Relaxed structures: Sc3In2N5

Films of Sc3In2N5 with (110) faces were cut to different thicknesses. Each has the bulk's composition, and bare surfaces. Indices refer to the conventional cell of the ordered crystal (I4/mmm). On the cubic axes of the simpler crystal in which In and Sc aren't told apart, (110) is of the type {100}. The in-plane lattice was held at the bulk's, and all atoms relaxed.

The (110) surface of Sc3In2N5 (I4/mmm), 4.5 Å film, relaxed in PBEsol (VASP):
20
Lattice="11.6711 -0.0001 0 -0.8823 4.4517 0 0 0 15.2691" pbc="T T F"
N 8.976 1.779 6.443
N 1.813 2.673 6.443
In 2.269 0.45 6.507
In 8.52 4.002 6.507
N 0 0 6.611
N 4.564 0.905 6.591
Sc 6.737 1.335 6.575
Sc -0.441 2.226 6.568
Sc 4.052 3.116 6.575
N 6.225 3.547 6.591
Sc 0 0 8.701
Sc 4.493 0.89 8.694
N 6.666 1.321 8.679
N -0.441 2.226 8.658
N 4.123 3.13 8.679
Sc 6.296 3.561 8.694
N 2.254 0.447 8.826
In 8.961 1.776 8.762
In 1.828 2.676 8.762
N 8.535 4.005 8.826

The (110) surface of Sc3In2N5 (I4/mmm), 6.8 Å film, relaxed in PBEsol (VASP):
30
Lattice="11.6711 -0.0001 0 -0.8823 4.4517 0 0 0 17.5383" pbc="T T F"
In 2.271 0.45 6.458
N 8.98 1.78 6.457
N 1.809 2.672 6.457
In 8.518 4.001 6.458
N 0 0 6.585
N 4.577 0.907 6.579
Sc 6.704 1.329 6.605
Sc -0.441 2.226 6.596
Sc 4.085 3.123 6.605
N 6.212 3.544 6.579
Sc 0 0 8.769
N 2.255 0.447 8.769
Sc 4.454 0.883 8.769
N 6.672 1.322 8.769
In 8.965 1.777 8.769
N -0.441 2.226 8.769
In 1.824 2.675 8.769
N 4.117 3.129 8.769
Sc 6.335 3.569 8.769
N 8.534 4.005 8.769
Sc 6.704 1.329 10.933
Sc -0.441 2.226 10.942
Sc 4.085 3.123 10.933
N 0 0 10.953
N 4.577 0.907 10.96
N 6.212 3.544 10.96
In 2.271 0.45 11.08
N 8.98 1.78 11.081
N 1.809 2.672 11.081
In 8.518 4.001 11.08

The (110) surface of Sc3In2N5 (I4/mmm), 9.1 Å film, relaxed in PBEsol (VASP):
40
Lattice="11.6711 -0.0001 0 -0.8823 4.4517 0 0 0 19.8074" pbc="T T F"
N 8.975 1.779 6.436
N 1.814 2.673 6.436
In 2.278 0.451 6.456
In 8.511 4 6.456
N 0 0 6.608
N 4.572 0.906 6.594
Sc 6.702 1.328 6.609
Sc -0.441 2.226 6.594
Sc 4.087 3.123 6.609
N 6.217 3.545 6.594
In 8.968 1.777 8.736
N -0.441 2.226 8.74
In 1.821 2.674 8.736
Sc 0 0 8.768
N 2.256 0.447 8.779
Sc 4.48 0.888 8.785
N 6.667 1.321 8.76
N 4.122 3.13 8.76
Sc 6.309 3.564 8.785
N 8.533 4.004 8.779
N 4.563 0.904 11.047
Sc 6.75 1.338 11.022
N 8.974 1.779 11.028
Sc -0.441 2.226 11.039
N 1.815 2.673 11.028
Sc 4.039 3.114 11.022
N 6.226 3.547 11.047
N 0 0 11.068
In 2.262 0.448 11.071
In 8.526 4.003 11.071
Sc 0 0 13.213
Sc 4.528 0.897 13.198
N 6.658 1.32 13.213
N -0.441 2.226 13.2
N 4.131 3.132 13.213
Sc 6.261 3.554 13.198
N 2.255 0.447 13.372
In 8.952 1.774 13.351
In 1.837 2.677 13.351
N 8.534 4.005 13.372
